Crystal record: MgLi2SiSTe3 (Cm)

MgLi2SiSTe3 was modelled from MgCu2SiSTe3 (Cm) by replacing Cu by Li.

How was it computed?
The geometry is from PBEsol (GPAW, 550 eV cutoff) under symmetry constraints. Values from the hybrid HSE06 (VASP) and the machine-learned potential PET-OMAD-S+D3(BJ) follow a separate relaxation.

Computing times, on virtual CPUs of a shared Intel Xeon server
Method | k-points | One run
PBEsol (GPAW) | 5×5×5 | 1.9 min on 2 CPUs
HSE06 (VASP) | 3×3×3 | not given
PET-OMAD-S+D3(BJ) | n/a | under 1 s on 1 CPU
One run is the wall time to compute the 8-atom cell from scratch, at fixed geometry with those k-points, plus any analysis of its bands, orbitals and charges, which differs between methods. Semilocal runs correct the energies, forces and stresses of HSE06 (VASP) for a coarse k-mesh, and a single run's time leaves them out.

Spin-orbit coupling is left out of the properties listed below, though the crystal holds Te. The formation energy's elemental references include the S8 molecule. The HSE06 k-mesh is coarse, which can put its gap about 0.05 eV off.

Where are the atoms?
The crystal is monoclinic (Cm). Its primitive cell in extended XYZ format, in Å:
8
Lattice="4.1556 -4.2986 0.0292 4.1556 4.2986 0.0292 -4.002 0 5.9891" pbc="T T T"
Mg 2.092 0 2.77
Si -1.833 0 2.781
S -0.077 0 1.522
Li 4.089 -2.428 0.05
Li 4.089 2.428 0.05
Te 4.515 0 1.231
Te 2.184 -2.318 4.344
Te 2.184 2.318 4.344

What does the calculation predict?
Band gap (eV): PBEsol gives 1.30, HSE06 gives 2.15
Formation energy (eV/atom): PBEsol gives −0.710, HSE06 gives −0.850, PET-OMAD-S+D3(BJ) gives −0.716
Volume per atom (Å³): PBEsol gives 26.87, HSE06 gives 27.20, PET-OMAD-S+D3(BJ) gives 25.37
Bulk modulus (GPa): PBEsol gives 33, PET-OMAD-S+D3(BJ) gives 36

In PBEsol the gap is direct; the valence edge is mainly Te p; the conduction edge is mainly Si s and Te p.

What is known of its stability?
At 0 K, PBEsol finds no imaginary vibration at the zone centre, though PET-OMAD-S+D3(BJ) finds a vibration that is very soft or unstable.